Computed properties of TaNb2WO8 (Imm2)

This crystal was built from TaNb2WS8 (Imm2; itself made from WS2 by substitution) by replacing S by O.

Structure relaxed by r2SCAN+D3(BJ) in the program VASP. Relaxed separately: rev-vdW-DF2 (VASP).

Computing times, on virtual CPUs of a shared Intel Xeon server
Method | k-points | One run
r2SCAN+D3(BJ) (VASP) | 10×10×10 | not given
rev-vdW-DF2 (VASP) | 10×10×10 | not given
PBEsol+DMFT (w2dynamics) | 12×12×12 | 20 min on 8 CPUs
One run is the wall time to compute the 12-atom cell from scratch, at fixed geometry with those k-points, plus any analysis of its bands, orbitals and charges, which differs between methods. DMFT's k-points and times are for primitive cells, which can have fewer atoms, and one run covers its bands and all the iterations of its loop.

The density of states is a broadened average over interpolated bands, and can be 20% or more from the value at the Fermi level itself.

The crystal is orthorhombic (Imm2). Its primitive cell in extended XYZ format, in Å:
12
Lattice="-2.9117 0 0 0 0 -5.1015 1.4559 -9.6809 -2.5508" pbc="T T T"
O -1.456 -1.185 -0.892
O 0 -6.017 -1.706
O 0 -8.496 -3.443
O 0 -3.667 -1.703
O 0 -1.186 -3.406
O -1.456 -6.013 -4.254
O -1.456 -8.495 -5.957
O -1.456 -3.664 -4.257
Nb -1.456 -4.842 -5.88
Nb 0 -4.839 -3.329
Ta -1.456 0 -4.255
W 0 0 -1.731

Property | r2SCAN+D3(BJ) | rev-vdW-DF2
Formation energy (eV/atom) | −2.364 | −2.359
Volume per atom (Å³) | 11.98 | 12.14
Density of states within 0.4 eV of E_F (states/eV per atom) | 0.40 | 0.45

It has no band gap in r2SCAN+D3(BJ), and the states at the Fermi level are mainly Nb d and O p. Dynamical mean-field theory (PBEsol+DMFT in w2dynamics; U = 3.1 eV and J = 0.48 eV on Nb d; a static U of 8 eV on O p) describes the paramagnet at 600 K. Such results depend on U and J, and some true Mott insulators stay metals. The paramagnet is a Fermi liquid. It has a mass enhancement of 1.1 and no large unscreened d moment.